Relaxed structures: WMoRuNi

In WMoRuNi, every Ni atom was replaced by Co or Cu. Each began in the structure of WMoRuNi, and the atoms and the lattice relaxed within its symmetry.

WMoRuNi (Pmm2), relaxed in PBEsol (our DFT code):
{"group": "Pmm2", "cell": {"a": 2.738, "b": 4.304, "c": 4.652}, "sites": [["Mo", "1b", 0, 0.5, 0.8161], ["Ni", "1c", 0.5, 0, 0.6778], ["Ru", "1d", 0.5, 0.5, 0.3339], ["W", "1a", 0, 0, 0.1722]]}

WMoRuNi (Pmm2), relaxed in LDA (VASP):
{"group": "Pmm2", "cell": {"a": 2.723, "b": 4.272, "c": 4.624}, "sites": [["Mo", "1b", 0, 0.5, 0.8158], ["Ni", "1c", 0.5, 0, 0.6778], ["Ru", "1d", 0.5, 0.5, 0.334], ["W", "1a", 0, 0, 0.1724]]}

WMoRuNi (Pmm2), relaxed in SG4 (VASP):
{"group": "Pmm2", "cell": {"a": 2.742, "b": 4.31, "c": 4.651}, "sites": [["Mo", "1b", 0, 0.5, 0.8158], ["Ni", "1c", 0.5, 0, 0.6778], ["Ru", "1d", 0.5, 0.5, 0.3336], ["W", "1a", 0, 0, 0.1728]]}

WMoRuNi (Pmm2), relaxed in HISS+SOC (our DFT code):
{"group": "Pmm2", "cell": {"a": 2.787, "b": 4.246, "c": 4.602}, "sites": [["Mo", "1b", 0, 0.5, 0.8097], ["Ni", "1c", 0.5, 0, 0.6792], ["Ru", "1d", 0.5, 0.5, 0.3313], ["W", "1a", 0, 0, 0.1797]]}

WMoRuCo (Pmm2), relaxed in PBEsol (our DFT code):
{"group": "Pmm2", "cell": {"a": 2.726, "b": 4.319, "c": 4.626}, "sites": [["Co", "1c", 0.5, 0, 0.6832], ["Mo", "1b", 0, 0.5, 0.8128], ["Ru", "1d", 0.5, 0.5, 0.3264], ["W", "1a", 0, 0, 0.1776]]}

WMoRuCu (Pmm2), relaxed in PBEsol (our DFT code):
{"group": "Pmm2", "cell": {"a": 2.736, "b": 4.33, "c": 4.714}, "sites": [["Cu", "1c", 0.5, 0, 0.6692], ["Mo", "1b", 0, 0.5, 0.8222], ["Ru", "1d", 0.5, 0.5, 0.3409], ["W", "1a", 0, 0, 0.1677]]}

WMoRuCu (Pmm2), relaxed in LDA (VASP):
{"group": "Pmm2", "cell": {"a": 2.718, "b": 4.301, "c": 4.687}, "sites": [["Cu", "1c", 0.5, 0, 0.6691], ["Mo", "1b", 0, 0.5, 0.8221], ["Ru", "1d", 0.5, 0.5, 0.3411], ["W", "1a", 0, 0, 0.1677]]}

WMoRuCu (Pmm2), relaxed in SG4 (VASP):
{"group": "Pmm2", "cell": {"a": 2.739, "b": 4.336, "c": 4.716}, "sites": [["Cu", "1c", 0.5, 0, 0.6691], ["Mo", "1b", 0, 0.5, 0.8221], ["Ru", "1d", 0.5, 0.5, 0.3408], ["W", "1a", 0, 0, 0.1679]]}

WMoRuCu (Pmm2), relaxed in HSE06 (our DFT code):
{"group": "Pmm2", "cell": {"a": 2.748, "b": 4.321, "c": 4.735}, "sites": [["Cu", "1c", 0.5, 0, 0.669], ["Mo", "1b", 0, 0.5, 0.8204], ["Ru", "1d", 0.5, 0.5, 0.343], ["W", "1a", 0, 0, 0.1675]]}

WMoRuCu (Pmm2), relaxed in HISS+SOC (our DFT code):
{"group": "Pmm2", "cell": {"a": 2.752, "b": 4.303, "c": 4.718}, "sites": [["Cu", "1c", 0.5, 0, 0.6686], ["Mo", "1b", 0, 0.5, 0.8203], ["Ru", "1d", 0.5, 0.5, 0.3431], ["W", "1a", 0, 0, 0.1679]]}
